Relaxed structures from a DFT study of interstitial Ti in As2Se3 (C2/m)

They can include metastable forms and reference structures, such as a clean host or a free molecule. Learned potentials proposed many of the starting structures, and made any amorphous part.

A periodic cell (As40Se60Ti, charge +4), relaxed in r2SCAN+rVV10:
101
Lattice="-13.6814 0 -0.0324 -6.0329 9.333 -9.487 -6.0329 -9.333 -9.487" pbc="T T T"
Se -13.839 0.03 -18.659
As -16.185 -0.014 -17.728
Se -18.685 -0.053 -16.399
Se -11.771 -1.825 -16.195
Se -11.856 1.888 -16.195
Se -22.293 -0.004 -15.85
Se -15.482 -1.898 -15.813
Se -15.455 1.836 -15.795
As -17.747 -1.875 -14.963
As -17.73 1.795 -14.959
As -10.752 -3.74 -14.763
As -10.823 0.043 -14.792
As -10.843 3.738 -14.843
As -14.173 3.652 -13.709
As -14.109 -3.746 -13.594
As -20.938 -1.876 -13.606
As -14.144 -0.048 -13.627
As -20.813 1.781 -13.611
Se -16.466 3.527 -12.812
Se -9.501 -1.847 -12.659
Se -9.375 1.874 -12.7
Se -9.535 -5.555 -12.644
Se -16.345 -3.723 -12.617
Se -16.359 -0.042 -12.625
Se -9.434 5.598 -12.614
Se -13.156 1.864 -12.306
Se -13.135 -5.612 -12.215
Se -19.96 -3.689 -12.207
Se -13.114 -1.881 -12.227
Se -19.906 -0.036 -12.215
Se -19.856 3.74 -12.23
Se -13.302 5.597 -12.214
Ti -17.652 5.585 -12.077
As -8.685 -7.472 -10.827
As -15.581 -5.564 -10.823
As -8.717 -3.722 -10.789
As -15.541 -1.929 -10.808
As -8.688 -0.001 -10.77
As -15.607 1.706 -10.803
As -8.719 3.727 -10.729
As -15.289 5.615 -10.676
As -8.598 7.419 -10.744
Se -10.941 7.472 -9.907
Se -11.037 -7.475 -9.826
Se -17.936 -5.594 -9.846
Se -11.067 -3.736 -9.804
Se -17.899 -1.847 -9.798
Se -11.05 -0.007 -9.822
Se -17.929 1.835 -9.808
Se -11.033 3.704 -9.844
Se -18.166 5.53 -9.635
Se -14.734 -7.487 -9.175
Se -7.856 -5.59 -9.182
Se -14.685 0.02 -9.176
Se -14.671 3.799 -9.248
Se -14.66 7.44 -9.231
Se -14.711 -3.748 -9.147
Se -7.866 -1.865 -9.143
Se -7.849 1.845 -9.126
Se -7.853 5.574 -9.082
As -17.123 3.734 -8.259
As -17.107 -7.393 -8.199
As -10.181 -5.613 -8.237
As -17.056 -3.765 -8.192
As -10.205 -1.87 -8.215
As -17.043 -0.114 -8.171
As -10.197 1.848 -8.193
As -10.191 5.583 -8.16
As -17.083 7.58 -8.082
Se -12.689 -5.637 -6.777
Se -12.704 -1.871 -6.759
Se -12.69 1.888 -6.843
Se -12.686 5.593 -6.83
Se -5.837 -3.747 -6.721
Se -5.785 -0.017 -6.689
Se -5.705 3.653 -6.676
Se -16.269 -5.628 -6.379
Se -9.439 -3.739 -6.292
Se -16.265 -1.911 -6.342
Se -9.459 0.021 -6.29
Se -9.47 3.75 -6.323
Se -16.243 5.615 -6.334
Se -16.187 1.859 -6.147
As -11.691 -3.752 -5.491
As -11.724 0.028 -5.415
As -11.731 3.739 -5.446
As -4.819 -1.899 -5.345
As -4.81 1.808 -5.235
As -15.128 0.3 -4.439
As -8.143 -1.815 -4.209
As -14.876 -3.815 -4.139
As -8.132 1.888 -4.126
As -14.945 3.859 -4.149
Se -10.438 -1.697 -3.315
Se -3.473 -0.009 -3.17
Se -10.358 1.902 -3.136
Se -13.968 1.928 -2.925
Se -13.65 -2.17 -2.785
Se -7.148 -0.019 -2.803
As -9.608 0.132 -1.291
Se -11.926 0.001 -0.324

A periodic cell (As20Se30Ti, charge +4), relaxed in r2SCAN+rVV10:
51
Lattice="-0.8078 0 9.4708 6.8407 -9.333 0.0162 6.8407 9.333 0.0162" pbc="T T T"
Se 5.028 -5.5 0.283
Se 5.007 -1.865 0.264
Se 11.841 0.032 0.329
Se 5.026 1.768 0.286
Se 4.997 5.57 0.315
As 9.651 -4.115 1.213
As 9.655 0.381 1.211
As 2.639 -1.866 1.316
As 2.64 1.713 1.268
As 9.483 3.886 1.282
Ti 8.431 -1.867 1.771
Se 7.025 -7.491 2.608
Se 7.028 3.757 2.605
Se 7.04 7.466 2.642
Se 6.976 -3.554 3.071
Se 6.98 -0.178 3.072
Se 10.219 1.815 3.12
Se 3.375 3.784 3.105
Se 3.385 -3.76 3.21
Se 3.384 0.027 3.209
Se 10.292 -1.868 3.392
As 7.969 -5.664 4.011
As 1.112 -0.003 4.008
As 7.974 1.933 4.012
As 7.953 5.601 4.023
As 8.28 -1.865 4.732
As 4.887 -5.57 5.418
As 4.736 -1.866 5.352
As 4.89 1.839 5.42
As 11.755 0.012 5.502
As 4.914 5.586 5.487
Se 2.633 1.895 6.248
Se 9.477 -3.764 6.311
Se 2.527 -1.866 6.278
Se 9.477 0.031 6.31
Se 9.473 3.707 6.266
Se 5.761 -3.706 6.771
Se 5.763 -0.026 6.772
Se 5.826 -7.429 6.851
Se 5.828 3.695 6.853
Se 5.752 7.465 6.934
As 3.349 -3.67 8.121
As 10.103 -1.869 8.133
As 3.348 -0.063 8.12
As 3.435 3.525 8.143
As 10.278 2.072 8.158
Se 7.644 -1.87 8.847
Se 7.856 -5.68 9.126
Se 7.858 1.946 9.127
Se 0.977 -0.048 9.159
Se 7.818 5.646 9.175

A periodic cell (As40Se60Ti, charge +4), relaxed in r2SCAN+rVV10:
101
Lattice="-13.6814 0 -0.0324 -6.0329 9.333 -9.487 -6.0329 -9.333 -9.487" pbc="T T T"
Se -13.869 -0.009 -18.556
As -16.282 0.012 -17.565
Se -11.813 1.802 -16.301
Se -11.779 -1.869 -16.235
Se -18.649 0.01 -16.208
Se -22.237 0.026 -15.805
Se -15.437 1.87 -15.758
Se -15.445 -1.872 -15.748
As -10.893 3.729 -14.988
As -10.809 -3.743 -14.86
As -10.813 0.005 -14.872
As -17.664 -1.87 -14.798
As -17.672 1.886 -14.833
As -14.145 0.02 -13.668
As -14.127 -3.749 -13.645
As -20.931 -1.868 -13.586
As -20.913 1.876 -13.553
As -14.058 3.777 -13.64
Se -16.341 -3.755 -12.7
Se -16.342 0.023 -12.691
Se -16.293 3.755 -12.667
Se -9.437 5.556 -12.677
Se -9.478 -5.624 -12.631
Se -9.48 -1.861 -12.61
Se -9.456 1.895 -12.609
Se -13.107 1.891 -12.265
Se -13.118 -5.625 -12.24
Se -19.938 -3.759 -12.222
Se -13.211 -1.871 -12.191
Se -19.923 0.022 -12.222
Se -19.886 3.757 -12.153
Se -13.071 5.626 -12.236
As -15.484 -5.736 -10.923
As -15.567 -1.867 -10.886
As -15.471 2.003 -10.931
As -8.728 -3.749 -10.802
As -8.716 -0.005 -10.789
As -15.471 5.666 -10.823
As -8.693 -7.419 -10.604
As -8.69 3.66 -10.623
As -8.676 7.464 -10.551
Se -18.079 -1.872 -10.038
Se -17.88 -5.681 -9.862
Se -17.864 1.946 -9.889
Se -11.067 -3.745 -9.785
Se -11.054 -0.008 -9.789
Se -11.056 3.727 -9.75
Se -17.856 5.654 -9.829
Se -11.067 -7.466 -9.73
Se -11.054 7.471 -9.731
Se -14.633 -7.494 -9.225
Se -14.69 -3.739 -9.207
Se -7.834 -1.878 -9.157
Se -14.679 0.003 -9.223
Se -14.633 3.773 -9.221
Se -14.622 7.472 -9.187
Se -7.828 -5.631 -9.145
Se -7.822 1.896 -9.134
Se -7.838 5.621 -9.065
As -16.901 -4.074 -8.318
As -16.896 0.337 -8.337
As -16.989 -7.591 -8.242
As -10.184 -1.869 -8.181
As -16.986 3.864 -8.244
As -16.991 7.471 -8.187
As -10.238 -5.57 -8.135
As -10.225 1.841 -8.132
As -10.244 5.584 -8.098
Ti -18.252 -1.864 -7.631
Se -12.621 -5.593 -6.785
Se -12.658 -1.865 -6.804
Se -12.627 1.856 -6.801
Se -5.779 3.785 -6.794
Se -5.974 -3.777 -6.694
Se -5.96 0.056 -6.727
Se -12.625 5.597 -6.728
Se -16.25 1.816 -6.456
Se -16.265 -5.558 -6.443
Se -9.425 -3.73 -6.291
Se -9.423 -0.004 -6.299
Se -9.418 3.722 -6.292
Se -16.207 5.574 -6.324
Se -16.217 -1.863 -6.181
As -4.832 1.866 -5.496
As -11.675 -3.701 -5.412
As -11.679 -0.021 -5.42
As -11.651 3.72 -5.364
As -4.279 -1.871 -4.469
As -8.026 -1.865 -4.167
As -8.048 1.836 -4.148
As -14.9 3.716 -4.075
As -14.74 -3.731 -4.022
As -14.74 -0.009 -4.028
Se -10.253 -1.863 -3.201
Se -3.406 0.039 -3.201
Se -10.28 1.848 -3.175
Se -7.039 -0.01 -2.763
Se -13.875 1.846 -2.667
Se -13.829 -1.867 -2.638
As -9.445 -0.06 -1.341
Se -11.821 -0.048 -0.349

A periodic cell (As20Se30Ti, charge +2), relaxed in r2SCAN+rVV10:
51
Lattice="-0.8078 0 9.4708 6.8407 -9.333 0.0162 6.8407 9.333 0.0162" pbc="T T T"
Se 5.072 -5.587 0.346
Se 5.054 -1.855 0.268
Se 11.956 0.083 0.301
Se 5.032 5.559 0.289
Se 4.974 1.91 0.374
As 9.566 -3.625 1
As 9.58 3.727 1.314
As 2.706 -1.961 1.405
As 9.657 0.052 1.414
As 2.644 1.771 1.352
Se 7.068 0.113 2.615
Se 6.897 -3.605 2.735
Se 7.089 3.718 2.748
Se 7.185 7.363 2.69
Se 7.092 -7.626 2.994
Se 10.797 -1.684 3.119
Se 3.523 -0.009 3.189
Se 3.492 -3.722 3.255
Se 10.302 1.857 3.328
Se 3.405 3.667 3.362
Ti 9.238 -3.335 3.614
As 1.294 -0.211 4.142
As 7.998 1.856 4.077
As 8.085 5.511 4.137
As 7.228 -1.772 4.202
As 8.17 -6.072 4.571
As 11.623 0.09 5.344
As 4.819 -5.534 5.421
As 4.737 -1.846 5.381
As 4.744 1.836 5.391
As 5.012 5.606 5.496
Se 9.532 -3.62 6.178
Se 2.425 1.782 6.257
Se 9.42 3.756 6.307
Se 9.438 0.029 6.388
Se 2.442 -1.893 6.477
Se 5.808 -7.384 6.769
Se 5.756 -3.639 6.77
Se 5.663 0.038 6.787
Se 5.761 3.622 6.847
Se 5.817 7.556 6.77
As 3.355 -3.747 8.147
As 10.294 -1.648 8.087
As 3.252 -0.193 8.216
As 10.257 1.933 8.21
As 3.438 3.664 8.278
Se 7.913 -1.768 9.141
Se 7.922 1.874 9.245
Se 7.842 -5.511 9.27
Se 0.944 -0.042 9.299
Se 7.869 5.552 9.279

A periodic cell (As40Se60Ti, charge +2), relaxed in r2SCAN+rVV10:
101
Lattice="-13.6814 0 -0.0324 -6.0329 9.333 -9.487 -6.0329 -9.333 -9.487" pbc="T T T"
Se -13.879 -0.046 -18.643
As -16.252 -0.006 -17.663
Se -11.854 -1.97 -16.286
Se -18.679 -0.007 -16.288
Se -11.786 1.715 -16.055
Se -22.252 -0.08 -15.899
Se -15.453 -1.879 -15.826
Se -15.448 1.836 -15.814
As -10.859 -3.794 -14.915
As -17.686 -1.866 -14.881
As -10.795 -0.214 -14.871
As -17.698 1.863 -14.918
As -10.642 3.228 -14.45
As -14.115 -3.739 -13.667
As -14.082 0.039 -13.664
As -14.125 3.75 -13.665
As -20.925 -1.909 -13.597
As -20.898 1.831 -13.626
Se -9.55 1.727 -12.756
Se -9.396 5.659 -12.842
Se -16.326 -3.718 -12.737
Se -16.307 0.003 -12.694
Se -16.358 3.728 -12.748
Se -9.446 -5.605 -12.605
Se -9.462 -1.922 -12.61
Se -13.101 -1.853 -12.302
Se -19.953 -0.005 -12.26
Se -13.101 1.893 -12.264
Se -13.148 5.625 -12.291
Se -13.162 -5.624 -12.23
Se -19.893 -3.725 -12.201
Se -19.928 3.623 -12.154
As -15.491 -1.778 -10.963
As -15.503 -5.67 -10.876
As -15.621 5.618 -10.918
As -8.702 -7.476 -10.814
As -8.671 -3.784 -10.763
As -15.509 1.903 -10.797
As -8.725 7.547 -10.773
As -8.74 -0.146 -10.691
As -8.704 3.699 -10.643
Se -17.846 -1.845 -9.906
Se -17.93 5.541 -9.856
Se -11.053 -7.457 -9.814
Se -17.919 -5.549 -9.804
Se -11.026 -3.742 -9.781
Se -11.082 -0.063 -9.766
Se -17.857 1.804 -9.816
Se -11.102 3.713 -9.77
Se -11.081 7.476 -9.815
Se -14.668 -3.768 -9.273
Se -14.62 0.049 -9.266
Se -14.72 7.447 -9.251
Se -14.708 -7.473 -9.219
Se -7.774 -1.826 -9.172
Se -14.69 3.729 -9.191
Se -7.876 5.543 -9.15
Se -7.823 -5.617 -9.131
Se -7.877 1.895 -9.145
As -16.976 -3.682 -8.561
As -17.018 -7.569 -8.236
As -10.171 -5.631 -8.208
As -16.917 0.051 -8.166
As -17.01 3.741 -8.248
As -10.247 5.609 -8.171
As -17.027 7.409 -8.235
As -10.202 -1.897 -8.115
As -10.264 1.869 -8.148
Se -5.813 0.131 -6.868
Se -12.649 -5.61 -6.773
Se -5.985 -3.584 -6.806
Se -12.535 -1.897 -6.846
Se -12.652 1.858 -6.758
Se -5.823 3.707 -6.778
Se -12.661 5.612 -6.762
Se -15.795 -1.705 -6.399
Se -16.257 5.571 -6.379
Se -9.391 -3.74 -6.29
Se -9.401 0.014 -6.304
Se -16.237 1.863 -6.33
Se -9.45 3.731 -6.322
Se -16.233 -5.687 -6.207
Ti -17.351 -3.385 -5.946
As -11.624 -3.776 -5.391
As -11.64 -0.006 -5.399
As -4.829 1.871 -5.426
As -11.665 3.751 -5.368
As -5.62 -1.774 -5.298
As -8.114 -1.857 -4.177
As -14.703 -3.77 -4.052
As -14.919 -0.017 -4.106
As -8.124 1.842 -4.148
As -14.843 3.727 -4.066
Se -10.36 1.865 -3.226
Se -10.458 -1.877 -3.084
Se -3.459 0.002 -3.112
Se -13.896 -1.845 -2.691
Se -7.164 -0.007 -2.743
Se -13.883 1.895 -2.696
As -9.599 -0.086 -1.4
Se -11.933 0.015 -0.3

A periodic cell (As20Se30Ti, charge +2), relaxed in r2SCAN+rVV10:
51
Lattice="-0.8078 0 9.4708 6.8407 -9.333 0.0162 6.8407 9.333 0.0162" pbc="T T T"
Se 5.289 5.599 0.064
Se 4.996 -5.624 0.335
Se 4.994 -1.84 0.336
Se 11.852 0.005 0.317
Se 5.013 1.863 0.299
As 9.346 -3.733 1.256
As 2.678 -1.946 1.266
As 2.682 1.704 1.342
As 9.522 3.814 1.28
As 9.524 0.166 1.357
Ti 4.824 5.601 2.61
Se 6.986 3.967 2.691
Se 6.986 7.237 2.695
Se 7.112 -7.394 2.827
Se 7.353 -3.731 2.792
Se 7.106 -0.072 2.828
Se 3.494 -3.733 3.095
Se 3.321 -0.068 3.199
Se 10.157 1.934 3.216
Se 10.471 -1.675 3.311
Se 3.632 3.543 3.294
As 1.088 0.06 4.119
As 7.92 1.812 4.129
As 8.121 5.601 4.122
As 8.173 -5.627 4.305
As 8.171 -1.84 4.303
As 4.945 -5.604 5.45
As 4.939 -1.865 5.448
As 11.639 0.074 5.375
As 4.8 1.791 5.36
As 4.783 5.599 5.398
Se 9.375 -3.732 6.205
Se 9.361 0.062 6.242
Se 2.518 1.805 6.221
Se 2.665 -1.89 6.294
Se 9.51 3.756 6.309
Se 5.751 3.694 6.668
Se 5.75 7.502 6.667
Se 5.887 -3.733 6.785
Se 5.809 -7.438 6.851
Se 5.804 -0.03 6.85
As 3.353 -3.735 8.081
As 10.193 -1.807 8.209
As 3.352 -0.061 8.188
As 10.196 1.925 8.201
As 3.354 3.67 8.194
Se 7.881 5.598 9.07
Se 0.985 0.004 9.168
Se 7.828 1.863 9.183
Se 7.849 -5.545 9.283
Se 7.849 -1.924 9.28

A periodic cell (As20Se30Ti, charge +2), relaxed in r2SCAN+rVV10:
51
Lattice="-0.8078 0 9.4708 6.8407 -9.333 0.0162 6.8407 9.333 0.0162" pbc="T T T"
Se 5.07 5.647 0.165
Se 5.04 -5.607 0.28
Se 5.009 -1.822 0.32
Se 11.861 0.059 0.293
Se 5.018 1.93 0.344
As 9.528 -3.596 1.251
As 2.618 -1.996 1.272
As 9.5 0.124 1.371
As 2.645 1.987 1.408
As 9.53 3.65 1.367
Se 7.076 3.814 2.536
Se 7.058 7.426 2.625
Se 7.047 -0.011 2.657
Se 7.11 -7.363 2.808
Se 7.252 -3.731 2.759
Se 3.451 -3.761 3.065
Se 10.165 1.941 3.164
Se 10.373 -1.768 3.281
Se 3.362 0.025 3.336
Se 3.627 3.728 3.36
As 1.041 -0.009 4.036
As 7.739 1.926 4.018
As 8.059 5.597 4.009
As 8.123 -1.815 4.082
As 8.16 -5.578 4.33
As 5.038 2.259 4.778
As 4.805 5.771 5.34
As 5.124 -2.184 5.363
As 11.582 0.031 5.397
As 4.857 -5.668 5.478
Ti 3.647 0.409 5.92
Se 2.755 -1.974 6.053
Se 9.394 -3.674 6.268
Se 9.352 0.058 6.291
Se 9.401 3.776 6.327
Se 2.024 2.041 6.431
Se 5.938 -0.241 6.578
Se 5.707 3.789 6.592
Se 5.768 7.563 6.759
Se 5.676 -7.498 6.879
Se 5.892 -3.927 6.896
As 3.293 3.851 8.049
As 10.133 1.846 8.143
As 3.335 -3.867 8.173
As 10.222 -1.771 8.223
As 3.339 0.062 8.537
Se 7.832 5.651 9.119
Se 7.844 -1.884 9.224
Se 7.774 1.813 9.205
Se 7.839 -5.501 9.299
Se 1.016 0.101 9.259

A periodic cell (As20Se30Ti, charge +1, atomic moments summing to 0.7 μB), relaxed in r2SCAN+rVV10:
51
Lattice="-0.8078 0 9.4708 6.8407 -9.333 0.0162 6.8407 9.333 0.0162" pbc="T T T"
Se 5.021 -5.59 0.233
Se 5.014 -1.873 0.236
Se 11.909 0.02 0.287
Se 5.067 1.843 0.262
Se 5.113 5.597 0.276
As 9.672 -3.731 1
As 2.697 -1.842 1.325
As 9.544 3.712 1.345
As 9.627 -0.073 1.465
As 2.785 1.943 1.457
Se 6.789 -3.729 2.608
Se 7.112 -7.454 2.743
Se 7.109 -0.008 2.746
Se 7.207 3.686 2.828
Se 7.199 7.506 2.83
Se 10.623 -1.796 3.18
Se 3.789 3.661 3.157
Se 3.528 -3.735 3.255
Se 3.571 0.034 3.261
Se 10.416 1.828 3.274
Ti 9.237 -3.739 3.611
As 7.296 -5.535 4.205
As 7.306 -1.925 4.204
As 1.328 -0.011 4.181
As 8.175 1.876 4.2
As 8.173 5.601 4.219
As 11.573 0.029 5.324
As 4.724 1.837 5.305
As 4.734 -5.593 5.36
As 4.732 -1.875 5.362
As 5.115 5.599 5.52
Se 9.629 -3.732 6.14
Se 2.417 -1.835 6.316
Se 9.375 -0.058 6.328
Se 2.526 1.921 6.311
Se 9.258 3.698 6.344
Se 5.717 -7.426 6.718
Se 5.694 -3.733 6.741
Se 5.707 -0.04 6.721
Se 5.828 3.619 6.842
Se 5.832 7.577 6.846
As 3.308 -3.737 8.148
As 10.335 -1.726 8.145
As 3.255 -0.035 8.139
As 10.102 1.903 8.148
As 3.489 3.589 8.124
Se 7.916 -5.602 9.222
Se 7.917 -1.867 9.216
Se 1.006 0.022 9.268
Se 7.857 1.839 9.282
Se 7.839 5.596 9.338

A periodic cell (As40Se60Ti, charge +3, atomic moments summing to 0.8 μB), relaxed in r2SCAN+rVV10:
101
Lattice="-13.6814 0 -0.0324 -6.0329 9.333 -9.487 -6.0329 -9.333 -9.487" pbc="T T T"
Se -13.89 -0.01 -18.582
As -16.273 -0.03 -17.628
Se -11.82 -1.889 -16.26
Se -18.691 -0.039 -16.243
Se -11.811 1.851 -16.226
Se -15.448 -1.887 -15.787
Se -22.272 -0.047 -15.788
Se -15.472 1.837 -15.793
As -10.839 -3.748 -14.88
As -17.686 -1.896 -14.869
As -10.834 -0.034 -14.866
As -17.708 1.826 -14.85
As -10.874 3.687 -14.808
As -21.172 2.094 -13.888
As -14.094 -3.806 -13.673
As -20.956 -2 -13.616
As -14.083 -0.038 -13.609
As -14.138 3.731 -13.644
Se -16.288 -3.748 -12.658
Se -16.342 3.685 -12.668
Se -9.498 -5.645 -12.637
Se -9.453 -1.842 -12.558
Se -16.301 -0.037 -12.632
Se -9.51 1.79 -12.567
Se -9.515 5.617 -12.582
Se -20.002 3.774 -12.374
Se -13.087 -5.661 -12.286
Se -13.075 -1.907 -12.26
Se -20.017 -0.083 -12.283
Se -13.139 5.587 -12.255
Se -19.944 -3.841 -12.239
Se -13.128 1.851 -12.209
As -15.424 -1.941 -10.882
Ti -8.592 -0.027 -10.881
As -15.466 1.849 -10.881
As -8.792 3.877 -10.889
As -15.495 -5.676 -10.838
As -8.791 -3.918 -10.835
As -15.528 5.583 -10.805
As -8.715 -7.548 -10.727
As -8.696 7.497 -10.702
Se -17.791 -2.031 -9.851
Se -11.063 -7.515 -9.796
Se -17.845 -5.659 -9.834
Se -11.091 -3.786 -9.819
Se -11.005 -0.012 -9.813
Se -17.85 1.886 -9.836
Se -11.086 3.729 -9.815
Se -17.9 5.591 -9.807
Se -11.055 7.436 -9.783
As -6.267 0.047 -9.467
Se -14.648 -7.532 -9.217
Se -14.613 -3.793 -9.224
Se -7.886 -1.931 -9.189
Se -14.597 0.009 -9.171
Se -7.839 1.875 -9.177
Se -14.651 3.765 -9.226
Se -7.853 5.587 -9.165
Se -14.667 7.442 -9.218
Se -7.877 -5.644 -9.139
As -16.964 -3.769 -8.309
As -17 -7.545 -8.229
As -10.304 -1.885 -8.184
As -17.003 3.77 -8.226
As -10.19 5.582 -8.159
As -17.016 7.451 -8.21
As -10.204 -5.667 -8.14
As -16.81 0.016 -8.147
As -10.344 1.789 -8.139
Se -12.617 -1.926 -6.761
Se -12.589 1.854 -6.818
Se -5.772 3.712 -6.755
Se -12.632 5.579 -6.756
Se -12.664 -5.662 -6.738
Se -5.756 -3.811 -6.733
Se -5.858 -0.03 -6.616
Se -16.206 1.838 -6.374
Se -9.429 -3.781 -6.29
Se -16.202 -1.879 -6.348
Se -9.438 -0.038 -6.338
Se -9.395 3.715 -6.273
Se -16.235 5.565 -6.308
Se -16.19 -5.63 -6.11
As -4.733 -1.932 -5.391
As -4.744 1.877 -5.376
As -11.624 3.727 -5.375
As -11.645 -3.805 -5.35
As -11.612 -0.075 -5.338
As -14.893 -3.645 -4.107
As -8.103 -1.898 -4.148
As -14.869 -0.015 -4.067
As -8.086 1.824 -4.15
As -14.864 3.652 -4.086
Se -10.347 -1.873 -3.237
Se -10.308 1.845 -3.194
Se -3.44 -0.02 -3.142
Se -13.881 -1.85 -2.684
Se -7.109 -0.045 -2.739
Se -13.882 1.83 -2.691
As -9.477 -0.035 -1.357
Se -11.861 0.006 -0.284

A periodic cell (As40Se60Ti, charge +3, atomic moments summing to 0.8 μB), relaxed in r2SCAN+rVV10:
101
Lattice="-13.6814 0 -0.0324 -6.0329 9.333 -9.487 -6.0329 -9.333 -9.487" pbc="T T T"
Se -13.883 -0.005 -18.674
As -16.226 -0.02 -17.678
Se -11.866 -1.873 -16.257
Se -18.674 -0.008 -16.277
Se -11.846 1.837 -16.242
Se -22.293 0.01 -15.859
Se -15.435 -1.874 -15.811
Se -15.442 1.861 -15.808
As -10.853 -3.728 -14.896
As -17.682 -1.872 -14.905
As -10.862 -0.028 -14.891
As -17.676 1.836 -14.885
As -10.832 3.703 -14.922
As -14.119 -3.73 -13.642
As -20.947 -1.838 -13.573
As -14.103 0.031 -13.613
As -20.917 1.895 -13.606
As -14.097 3.739 -13.592
Se -9.517 -5.622 -12.669
Se -16.332 -3.726 -12.711
Se -9.506 -1.849 -12.657
Se -16.336 0.006 -12.689
Se -16.344 3.74 -12.685
Se -9.485 1.856 -12.637
Se -9.483 5.596 -12.65
Se -19.933 0.03 -12.256
Se -13.181 -5.61 -12.173
Se -19.857 -3.738 -12.234
Se -13.152 -1.857 -12.202
Se -13.104 1.875 -12.22
Se -19.912 3.739 -12.24
Se -13.095 5.598 -12.216
As -15.525 -5.602 -10.881
As -8.919 -3.779 -10.909
As -15.524 -1.85 -10.903
As -8.726 -7.57 -10.824
As -8.722 0.099 -10.827
As -15.553 1.888 -10.819
As -8.707 3.774 -10.78
As -15.546 5.598 -10.844
As -8.711 7.423 -10.789
Se -11.045 -7.474 -9.797
Se -17.98 -5.612 -9.845
Se -11.108 -3.743 -9.789
Se -17.921 -1.837 -9.83
Se -11.039 -0.009 -9.8
Se -17.896 1.873 -9.823
Se -11.041 3.735 -9.813
Se -17.898 5.595 -9.85
Se -11.043 7.458 -9.815
Ti -19.704 -3.736 -9.514
Se -14.707 -7.458 -9.21
Se -7.825 -5.623 -9.183
Se -14.64 -3.723 -9.221
Se -7.766 -1.863 -9.171
Se -14.7 0.008 -9.214
Se -7.848 1.878 -9.18
Se -14.702 3.741 -9.194
Se -7.848 5.605 -9.159
Se -14.704 7.464 -9.197
As -17.023 -7.567 -8.182
As -17.019 0.104 -8.187
As -10.187 1.889 -8.187
As -17.035 3.777 -8.221
As -10.2 5.602 -8.165
As -17.039 7.424 -8.229
As -10.222 -5.614 -8.109
As -16.825 -3.685 -8.102
As -10.219 -1.867 -8.131
Se -12.595 -5.61 -6.809
Se -5.893 -3.728 -6.768
Se -12.565 -1.857 -6.839
Se -5.81 0.026 -6.762
Se -12.641 1.877 -6.789
Se -5.83 3.744 -6.767
Se -12.651 5.601 -6.793
Se -16.242 -5.615 -6.355
Se -16.262 5.603 -6.36
Se -9.415 -3.741 -6.299
Se -16.229 -1.845 -6.342
Se -9.406 0.001 -6.319
Se -16.251 1.871 -6.348
Se -9.405 3.731 -6.33
As -11.63 -3.736 -5.369
As -4.805 -1.818 -5.425
As -11.637 0.034 -5.403
As -4.826 1.9 -5.403
As -11.648 3.742 -5.419
As -14.891 -3.739 -4.114
As -8.065 -1.876 -4.104
As -14.887 -0.033 -4.119
As -8.076 1.831 -4.121
As -14.908 3.686 -4.094
Se -10.308 -1.865 -3.192
Se -3.461 -0.004 -3.174
Se -10.306 1.865 -3.203
Se -13.882 -1.878 -2.755
Se -13.903 1.84 -2.761
Se -7.071 -0.011 -2.735
As -9.526 -0.024 -1.336
Se -11.864 -0.012 -0.343

A periodic cell (As20Se30Ti, charge +3, atomic moments summing to 0.8 μB), relaxed in r2SCAN+rVV10:
51
Lattice="-0.8078 0 9.4708 6.8407 -9.333 0.0162 6.8407 9.333 0.0162" pbc="T T T"
Se 5.266 5.598 0.097
Se 4.981 -5.61 0.339
Se 4.977 -1.853 0.34
Se 11.845 0.015 0.309
Se 5.004 1.851 0.289
As 9.328 -3.731 1.192
As 2.665 -1.941 1.268
As 9.512 0.177 1.331
As 2.669 1.693 1.315
As 9.511 3.809 1.283
Ti 4.823 5.602 2.611
Se 7.002 3.887 2.737
Se 6.999 7.309 2.744
Se 7.108 -7.417 2.831
Se 7.338 -3.731 2.764
Se 7.103 -0.048 2.828
Se 3.482 -3.733 3.099
Se 3.34 -0.065 3.176
Se 10.176 1.931 3.196
Se 10.461 -1.664 3.312
Se 3.622 3.532 3.293
As 1.138 0.055 4.142
As 7.965 1.821 4.148
As 8.124 5.599 4.129
As 8.203 -5.614 4.253
As 8.2 -1.85 4.252
As 11.665 0.068 5.407
As 4.825 1.797 5.389
As 4.799 5.599 5.435
As 4.919 -5.59 5.456
As 4.916 -1.879 5.454
Se 9.39 -3.731 6.205
Se 2.544 1.821 6.241
Se 2.645 -1.884 6.278
Se 9.388 0.045 6.264
Se 9.489 3.748 6.297
Se 5.769 3.688 6.707
Se 5.769 7.507 6.706
Se 5.873 -3.733 6.802
Se 5.804 -7.44 6.857
Se 5.8 -0.028 6.857
As 3.335 -3.735 8.102
As 10.196 -1.795 8.198
As 3.344 -0.067 8.178
As 10.189 1.929 8.195
As 3.357 3.662 8.187
Se 7.86 5.598 9.068
Se 7.836 -5.555 9.241
Se 7.836 -1.913 9.238
Se 0.978 -0.001 9.155
Se 7.821 1.867 9.17

A periodic cell (As20Se30Ti, charge +4), relaxed in HSE06:
51
Lattice="-0.8078 0 9.4708 6.8407 -9.333 0.0162 6.8407 9.333 0.0162" pbc="T T T"
As 7.073 -3.715 0.25
Se 5.039 5.616 0.288
Se 4.964 -5.769 0.368
Se 4.971 -1.656 0.374
Se 11.918 -0.004 0.405
Se 5.073 1.907 0.383
As 2.686 -1.928 1.283
As 9.516 3.823 1.293
As 9.648 0.242 1.531
As 2.803 1.656 1.514
Ti 9.556 -3.716 1.658
Se 7.322 -3.713 2.704
Se 7.094 3.814 2.711
Se 7.096 7.42 2.714
Se 7.231 -7.549 2.931
Se 7.232 0.114 2.934
Se 3.487 -3.717 3.035
Se 3.483 -0.098 3.187
Se 10.322 1.998 3.199
Se 3.63 3.801 3.248
Se 10.474 -1.898 3.261
As 1.228 -0.147 4.12
As 8.067 2.047 4.133
As 8.1 5.616 4.053
As 8.394 -5.947 4.421
As 8.398 -1.486 4.423
As 4.947 -5.602 5.438
As 4.944 -1.831 5.436
As 11.742 0.039 5.391
As 4.899 1.862 5.374
As 4.792 5.616 5.395
Se 9.415 0.046 6.11
Se 2.572 1.859 6.096
Se 2.701 -1.898 6.309
Se 9.543 3.799 6.327
Se 9.461 -3.712 6.366
Se 6.005 -3.716 6.63
Se 5.856 -7.47 6.797
Se 5.855 0.037 6.795
Se 5.686 7.527 6.85
Se 5.684 3.705 6.852
As 3.261 -3.72 7.937
As 10.287 -1.941 8.213
As 3.445 3.836 8.201
As 3.395 0.091 8.365
As 10.239 1.805 8.385
Se 7.924 5.618 9.053
Se 1.069 0.131 9.255
Se 7.909 1.772 9.271
Se 7.863 -5.524 9.438
Se 7.867 -1.912 9.429
